In5Ga3Te4Se4 (Cm)

The starting structure is that of InSe (C2/m), with 3/8 of the In replaced by Ga and 1/2 of the Se replaced by Te in one ordered arrangement.

Method
Structure relaxed by r2SCAN+D3(BJ) in our DFT code. Also run on that structure: the hybrid HSE06+D3(BJ) (our DFT code). Relaxed separately: rVV10 (our DFT code).

Computing times, on virtual CPUs of a shared AMD EPYC server
Method | k-points | One run
r2SCAN+D3(BJ) (our DFT code) | 6×6×2 | 2.1 min on 2 CPUs
r2SCAN+D3(BJ) (VASP) | 6×6×2 | not given
rVV10 (our DFT code) | 6×6×2 | 83 s on 2 CPUs
mBEEF (VASP) | 6×6×2 | not given
r2SCAN+D3(BJ)-ATM (our DFT code) | 6×6×2 | 63 s on 2 CPUs
HSE12s (our DFT code) | 4×4×1 | 2 min on 2 CPUs
HSE06+D3(BJ) (our DFT code) | 4×4×1 | 2.2 min on 2 CPUs
One run is the wall time to compute the 16-atom cell from scratch, at fixed geometry with those k-points, plus any analysis of its bands, orbitals and charges, which differs between methods. Semilocal runs correct the energies, forces and stresses of HSE12s (our DFT code) and HSE06+D3(BJ) (our DFT code) for a coarse k-mesh, and a single run's time leaves them out.

Spin-orbit coupling is left out of the properties listed below, though the crystal holds Te. The HSE06+D3(BJ) k-mesh is coarse, which can put its gap about 0.05 eV off.

Structure
data_In5Ga3Te4Se4
_symmetry_space_group_name_H-M 'Cm'
_symmetry_Int_Tables_number 8
_cell_length_a 12.92
_cell_length_b 4.127
_cell_length_c 17.672
_cell_angle_alpha 90
_cell_angle_beta 93.42
_cell_angle_gamma 90
loop_
_atom_site_label
_atom_site_fract_x
_atom_site_fract_y
_atom_site_fract_z
Ga1 0.5564 0 0.4272
Ga2 0.2034 0 0.3149
Ga3 0.0364 0 0.9369
Se1 0.7547 0 0.0909
Se2 0.497 0 0.1643
Se3 0.7415 0 0.397
Se4 0.2243 0 0.9176
In1 0.6967 0 0.8207
In2 0.9598 0 0.0705
In3 0.7977 0 0.6836
In4 0.4827 0 0.5621
In5 0.2915 0 0.1842
Te1 0.9996 0 0.3374
Te2 0.261 0 0.5742
Te3 0.0197 0 0.671
Te4 0.4776 0 0.8475

Properties
Property | Method and value
Band gap (eV) | r2SCAN+D3(BJ) gives 0.60, HSE06+D3(BJ) gives 0.92, rVV10 gives 0.14
Formation energy (eV/atom) | r2SCAN+D3(BJ) gives −0.484, rVV10 gives −0.353
Volume per atom (Å³) | r2SCAN+D3(BJ) gives 29.40, rVV10 gives 30.17
Harmonic-mean electron mass (m_e) | r2SCAN+D3(BJ) gives 0.233, HSE06+D3(BJ) gives 0.226

In r2SCAN+D3(BJ) the gap is direct; the valence edge is mainly Te p and Se p.

Stability
At 0 K, rVV10 finds no imaginary vibration at the zone centre.